Relaxed structures: InGaZnO4

In InGaZnO4, one Ga atom in 4 was replaced by Si, Ge or Cd. All runs used one cell of 28 atoms, in which the atoms and the lattice relaxed.

Si substituting for Ga in InGaZnO4 (R3m), 1 in 4, relaxed in PBEsol (VASP):
{"group": "R3m", "cell": {"a": 6.641, "c": 25.663}, "sites": [["Ga", "9b", 0.1677, 0.3354, 0.5462], ["In", "3a", 0, 0, 0.9956], ["In", "9b", 0.1668, 0.3335, 0.3306], ["O", "3a", 0, 0, 0.1413], ["O", "3a", 0, 0, 0.2843], ["O", "3a", 0, 0, 0.7059], ["O", "3a", 0, 0, 0.8784], ["O", "9b", 0.0011, 0.5005, 0.7044], ["O", "9b", 0.0061, 0.503, 0.1378], ["O", "9b", 0.0063, 0.5032, 0.2873], ["O", "9b", 0.034, 0.517, 0.8791], ["Si", "3a", 0, 0, 0.2135], ["Zn", "3a", 0, 0, 0.7823], ["Zn", "9b", 0.0028, 0.5014, 0.7809]]}

Ge substituting for Ga in InGaZnO4 (R3m), 1 in 4, relaxed in PBEsol (VASP):
{"group": "R3m", "cell": {"a": 6.675, "c": 25.795}, "sites": [["Ga", "9b", 0.168, 0.3359, 0.5464], ["Ge", "3a", 0, 0, 0.2129], ["In", "3a", 0, 0, 0.9963], ["In", "9b", 0.1675, 0.335, 0.3311], ["O", "3a", 0, 0, 0.138], ["O", "3a", 0, 0, 0.2869], ["O", "3a", 0, 0, 0.7056], ["O", "3a", 0, 0, 0.8786], ["O", "9b", 0.0002, 0.5001, 0.7044], ["O", "9b", 0.0025, 0.5013, 0.1371], ["O", "9b", 0.0031, 0.5016, 0.2881], ["O", "9b", 0.0124, 0.5062, 0.8787], ["Zn", "3a", 0, 0, 0.7821], ["Zn", "9b", 0.1679, 0.3358, 0.1139]]}
